Relaxed structures: VNbO4

Biaxial strain was applied to VNbO4 in the (010) plane. Positive strain is tensile. Indices refer to the conventional cell of the ordered crystal (Cmmm). On the tetragonal axes of the simpler crystal in which V and Nb aren't told apart, (010) is of the type {110}. The atoms and the rest of the lattice relaxed, so that the only stress is the imposed one.

VNbO4 (Cmmm), +1% biaxial strain in the (010) plane, spin-polarized, relaxed in PBEsol (Quantum ESPRESSO):
{"group": "Cmmm", "cell": {"a": 6.634, "b": 6.637, "c": 2.98}, "sites": [["Nb", "2c", 0, 0.5, 0.5], ["O", "4g", 0.2024, 0.5, 0], ["O", "4j", 0, 0.1968, 0.5], ["V", "2a", 0, 0, 0]]}

VNbO4 (Cmmm), +2% biaxial strain in the (010) plane, spin-polarized, relaxed in PBEsol (Quantum ESPRESSO):
{"group": "Cmmm", "cell": {"a": 6.604, "b": 6.702, "c": 3.009}, "sites": [["Nb", "2c", 0, 0.5, 0.5], ["O", "4g", 0.2009, 0.5, 0], ["O", "4j", 0, 0.1973, 0.5], ["V", "2a", 0, 0, 0]]}

VNbO4 (Cmmm), +3% biaxial strain in the (010) plane, spin-polarized, relaxed in PBEsol (Quantum ESPRESSO):
{"group": "Cmmm", "cell": {"a": 6.573, "b": 6.768, "c": 3.039}, "sites": [["Nb", "2c", 0, 0.5, 0.5], ["O", "4g", 0.1996, 0.5, 0], ["O", "4j", 0, 0.1979, 0.5], ["V", "2a", 0, 0, 0]]}

VNbO4 (Cmmm), +3% biaxial strain in the (010) plane, other dimensions held, spin-polarized, relaxed in PBEsol (Quantum ESPRESSO):
{"group": "Cmmm", "cell": {"a": 6.665, "b": 6.768, "c": 3.039}, "sites": [["Nb", "2c", 0, 0.5, 0.5], ["O", "4g", 0.1985, 0.5, 0], ["O", "4j", 0, 0.1975, 0.5], ["V", "2a", 0, 0, 0]]}
